Relaxed structures: In2TeSe

In a sheet of In2TeSe, a fraction x of the In atoms was replaced by Al. Every composition used one cell of 12 atoms with 6 of these sites, and the atoms and the in-plane lattice relaxed.

A sheet of In2TeSe, relaxed in r2SCAN (VASP):
12
Lattice="11.0496 0.0049 0 -0.7974 4.1165 0 0 0 18.7362" pbc="T T F"
Te 9.449 1.83 6.517
Te 2.453 0.475 6.574
Se 5.545 3.21 6.77
In 0.019 0.004 7.962
In 7.063 1.368 7.97
In 3.255 2.766 8.026
In 7.112 1.378 10.765
In 3.262 2.767 10.815
In 10.223 4.116 10.762
Se 9.453 1.831 11.944
Se 5.611 3.222 12
Te 2.386 0.462 12.223

A sheet of AlIn5Te3Se3, relaxed in r2SCAN (VASP):
12
Lattice="10.9151 0.0071 0 -0.7869 4.0622 0 0 0 18.6892" pbc="T T F"
Te 2.425 0.47 6.485
Te 9.264 1.795 6.508
Se 5.54 3.181 6.844
In 0.017 0.003 7.887
In 3.221 2.731 7.957
In 6.985 1.353 8.168
In 3.2 2.727 10.74
In 10.075 4.059 10.684
Al 7.075 1.371 10.845
Se 5.654 3.203 11.813
Se 9.231 1.788 11.877
Te 2.345 0.454 12.213

A sheet of AlIn5Te3Se3, relaxed in PBEsol (GPAW):
12
Lattice="10.7686 0.0047 0 -0.7772 4.0121 0 0 0 18.6892" pbc="T T F"
Te 2.386 0.462 6.491
Te 9.141 1.771 6.512
Se 5.471 3.141 6.819
In 0.014 0.003 7.912
In 3.177 2.697 7.967
In 6.89 1.335 8.164
In 3.163 2.694 10.72
In 9.939 4.007 10.676
Al 6.973 1.351 10.825
Se 5.567 3.16 11.844
Se 9.119 1.767 11.897
Te 2.315 0.448 12.196

A sheet of AlInTeSe, relaxed in r2SCAN (VASP):
12
Lattice="10.696 0.0188 0 -0.7667 3.9578 0 0 0 18.5373" pbc="T T F"
Te 9.127 1.768 6.482
Te 2.375 0.46 6.565
Se 5.412 3.101 6.788
Al 6.861 1.329 7.679
In 0.006 0.001 8.065
In 3.121 2.658 8.149
In 6.843 1.326 10.367
Al 9.897 3.97 10.737
Al 3.209 2.675 10.811
Se 9.211 1.784 11.692
Se 5.378 3.095 11.793
Te 2.314 0.448 11.983

A sheet of AlInTeSe, relaxed in PBEsol (GPAW):
12
Lattice="10.5613 0.0137 0 -0.7588 3.9172 0 0 0 18.5373" pbc="T T F"
Te 9.025 1.748 6.473
Te 2.34 0.453 6.568
Se 5.332 3.065 6.75
Al 6.772 1.312 7.698
In -0.001 0 8.069
In 3.09 2.631 8.145
In 6.758 1.309 10.371
Al 9.766 3.924 10.722
Al 3.169 2.646 10.79
Se 9.078 1.759 11.721
Se 5.328 3.064 11.812
Te 2.284 0.442 11.995

A sheet of Al5InTe3Se3, relaxed in r2SCAN (VASP):
12
Lattice="10.4977 0.0103 0 -0.7555 3.9002 0 0 0 18.3853" pbc="T T F"
Te 9.014 1.746 6.55
Te 2.337 0.453 6.698
Se 5.234 3.037 6.73
Al 6.687 1.295 7.711
Al 0.004 0.001 7.942
Al 3.142 2.632 7.997
In 6.704 1.299 10.369
Al 9.701 3.902 10.519
Al 3.157 2.635 10.576
Se 9.059 1.755 11.574
Te 2.271 0.44 11.783
Se 5.245 3.039 11.755

A sheet of Al5InTe3Se3, relaxed in PBEsol (GPAW):
12
Lattice="10.3858 0.008 0 -0.7483 3.8628 0 0 0 18.3853" pbc="T T F"
Te 8.923 1.729 6.529
Te 2.308 0.447 6.674
Se 5.177 3.007 6.689
Al 6.614 1.281 7.721
Al 0.001 0 7.947
Al 3.111 2.606 7.995
In 6.63 1.284 10.37
Al 9.594 3.862 10.518
Al 3.126 2.609 10.569
Se 8.95 1.734 11.609
Te 2.247 0.435 11.806
Se 5.201 3.011 11.778

A sheet of Al2TeSe, relaxed in r2SCAN (VASP):
12
Lattice="10.3664 0.0041 0 -0.7483 3.863 0 0 0 18.3093" pbc="T T F"
Te 8.853 1.715 6.534
Te 2.306 0.447 6.595
Se 5.208 3.013 6.784
Al 0.009 0.002 7.866
Al 6.601 1.279 7.872
Al 3.087 2.602 7.915
Al 6.668 1.292 10.443
Al 9.563 3.856 10.438
Al 3.093 2.603 10.483
Se 8.854 1.715 11.494
Se 5.276 3.026 11.558
Te 2.242 0.434 11.768
